Computed properties of BaSr3I4Br4 (Pm)

This crystal was modelled from BaClBr (Pnma) by replacing Cl by I, then replacing 75% of the Ba by Sr in an ordered pattern.

Method
The DFT code relaxed the cell in r2SCAN, with the DFT code's soft PAW datasets, plane waves to 500 eV, Gaussian smearing of 0.02 eV. That geometry also served for the hybrid HSE06. A copy was also relaxed with PBEsol.

Computing times, on virtual CPUs of a shared AMD EPYC server
Method | k-points | One run
r2SCAN | 3×5×3 | 1.7 min on 1 CPU
PBEsol | 3×5×3 | 55 s on 1 CPU
r2SCAN+D3(BJ) | 3×5×3 | 43 s on 2 CPUs
HSE06 | 2×3×2 | 45 s on 2 CPUs
r2SCANh | 2×3×2 | 62 s on 2 CPUs
One run is the wall time to compute the 12-atom cell from scratch, at fixed geometry with those k-points, plus any analysis of its bands, orbitals and charges, which differs between methods.

Spin-orbit coupling is left out of the properties listed below, though the crystal holds I. The formation energy's elemental references include the Br2 molecule and the I2 molecule.

Structure
The crystal is monoclinic (Pm). Its primitive cell in fractional coordinates:
a, b, c = 8.58, 4.929, 9.91 Å; α, β, γ = 90°, 89.66°, 90°
I 0.0225 0.25 0.1698
I 0.9665 0.75 0.8281
I 0.4768 0.75 0.6651
I 0.5295 0.25 0.3345
Br 0.6499 0.25 0.9364
Br 0.3594 0.75 0.0757
Br 0.8561 0.75 0.4345
Br 0.142 0.25 0.5578
Sr 0.7741 0.25 0.6226
Sr 0.2255 0.75 0.3746
Sr 0.7259 0.75 0.1274
Ba 0.2716 0.25 0.8735

Properties
Property | r2SCAN | HSE06 | PBEsol
Band gap (eV) | 4.05 | 4.55 | 3.36
Formation energy (eV/atom) | −2.375 | n/a | −2.158
Volume per atom (Å³) | 34.93 | n/a | 33.05
Mean static permittivity | 10.9 | n/a | 10.9
Bulk modulus (GPa) | n/a | n/a | 31
Harmonic-mean electron mass (m_e) | 0.505 | n/a | 0.484

In r2SCAN the gap is direct; the valence edge is mainly I p; the conduction edge is mainly Sr d and Ba d.

Stability
At 0 K, r2SCAN finds no imaginary vibration at the zone centre. Its r2SCAN energy of mixing from BaIBr and SrIBr in the Pnma structure is +4 meV/atom.